Relaxed structures: K2LiSb

In K2LiSb, every Sb atom was replaced by P or As. Each began in the structure of K2LiSb, and the atoms and the lattice relaxed within its symmetry.

K2LiSb (R3m), relaxed in PBEsol (VASP) (doubtful):
{"group": "R3m", "cell": {"a": 5.173, "c": 17.068}, "sites": [["K", "3a", 0, 0, 0.0021], ["K", "3a", 0, 0, 0.7873], ["Li", "3a", 0, 0, 0.5563], ["Sb", "3a", 0, 0, 0.2289]]}

K2LiSb (R3m), relaxed in WC (ABINIT):
{"group": "R3m", "cell": {"a": 5.178, "c": 17.314}, "sites": [["K", "3a", 0, 0, 0.2111], ["K", "3a", 0, 0, 0.999], ["Li", "3a", 0, 0, 0.4434], ["Sb", "3a", 0, 0, 0.7719]]}

K2LiSb (R3m), relaxed in r2SCAN+D3(BJ) (GPAW):
{"group": "R3m", "cell": {"a": 5.188, "c": 16.385}, "sites": [["K", "3a", 0, 0, 0.2184], ["K", "3a", 0, 0, 0.9943], ["Li", "3a", 0, 0, 0.4449], ["Sb", "3a", 0, 0, 0.7678]]}

K2LiSb (R3m), relaxed in optB88-vdW (SIESTA):
{"group": "R3m", "cell": {"a": 5.238, "c": 16.481}, "sites": [["K", "3a", 0, 0, 0.005], ["K", "3a", 0, 0, 0.7826], ["Li", "3a", 0, 0, 0.5546], ["Sb", "3a", 0, 0, 0.2324]]}

K2LiP (R3m), relaxed in PBEsol (VASP) (doubtful):
{"group": "R3m", "cell": {"a": 4.658, "c": 19.259}, "sites": [["K", "3a", 0, 0, 0.8018], ["K", "3a", 0, 0, 0.9865], ["Li", "3a", 0, 0, 0.5597], ["P", "3a", 0, 0, 0.2266]]}

K2LiP (R3m), relaxed in WC (ABINIT):
{"group": "R3m", "cell": {"a": 4.652, "c": 20.16}, "sites": [["K", "3a", 0, 0, 0.8049], ["K", "3a", 0, 0, 0.983], ["Li", "3a", 0, 0, 0.56], ["P", "3a", 0, 0, 0.2267]]}

K2LiP (R3m), relaxed in optB88-vdW (SIESTA) (doubtful: it relaxed to a cell whose proportions differ from the given one's by over 8%):
{"group": "R3m", "cell": {"a": 4.784, "c": 16.568}, "sites": [["K", "3a", 0, 0, 0.0004], ["K", "3a", 0, 0, 0.2102], ["Li", "3a", 0, 0, 0.4424], ["P", "3a", 0, 0, 0.7724]]}

K2LiAs (R3m), relaxed in PBEsol (VASP) (doubtful):
{"group": "R3m", "cell": {"a": 4.835, "c": 17.731}, "sites": [["As", "3a", 0, 0, 0.7735], ["K", "3a", 0, 0, 0.005], ["K", "3a", 0, 0, 0.2054], ["Li", "3a", 0, 0, 0.4415]]}

K2LiAs (R3m), relaxed in WC (ABINIT):
{"group": "R3m", "cell": {"a": 4.827, "c": 18.422}, "sites": [["As", "3a", 0, 0, 0.7736], ["K", "3a", 0, 0, 0.0083], ["K", "3a", 0, 0, 0.2025], ["Li", "3a", 0, 0, 0.4411]]}

K2LiAs (R3m), relaxed in r2SCAN+D3(BJ) (GPAW) (doubtful: it relaxed to a cell whose proportions differ from the given one's by over 8%):
{"group": "R3m", "cell": {"a": 4.868, "c": 16.25}, "sites": [["As", "3a", 0, 0, 0.771], ["K", "3a", 0, 0, 0.2139], ["K", "3a", 0, 0, 0.9974], ["Li", "3a", 0, 0, 0.4431]]}

K2LiAs (R3m), relaxed in optB88-vdW (SIESTA) (doubtful: it relaxed to a cell whose proportions differ from the given one's by over 8%):
{"group": "R3m", "cell": {"a": 4.914, "c": 16.554}, "sites": [["As", "3a", 0, 0, 0.7715], ["K", "3a", 0, 0, 0.212], ["K", "3a", 0, 0, 0.9989], ["Li", "3a", 0, 0, 0.443]]}

K2LiAs (R3m), held on the lattice of K2LiSb, relaxed in PBEsol (VASP) (doubtful):
{"group": "R3m", "cell": {"a": 5.173, "c": 17.072}, "sites": [["As", "3a", 0, 0, 0.7751], ["K", "3a", 0, 0, 0.0016], ["K", "3a", 0, 0, 0.2046], ["Li", "3a", 0, 0, 0.4441]]}

K2LiAs (R3m), held on the lattice of K2LiSb, relaxed in WC (ABINIT):
{"group": "R3m", "cell": {"a": 5.178, "c": 17.311}, "sites": [["As", "3a", 0, 0, 0.2245], ["K", "3a", 0, 0, 0.7966], ["K", "3a", 0, 0, 0.9974], ["Li", "3a", 0, 0, 0.5561]]}

K2LiAs (R3m), held on the lattice of K2LiSb, relaxed in r2SCAN+D3(BJ) (GPAW):
{"group": "R3m", "cell": {"a": 5.187, "c": 16.383}, "sites": [["As", "3a", 0, 0, 0.7728], ["K", "3a", 0, 0, 0.2094], ["K", "3a", 0, 0, 0.9984], ["Li", "3a", 0, 0, 0.4448]]}

K2LiAs (R3m), held on the lattice of K2LiSb, relaxed in optB88-vdW (SIESTA):
{"group": "R3m", "cell": {"a": 5.238, "c": 16.481}, "sites": [["As", "3a", 0, 0, 0.7727], ["K", "3a", 0, 0, 0.2092], ["K", "3a", 0, 0, 0.9983], ["Li", "3a", 0, 0, 0.4452]]}
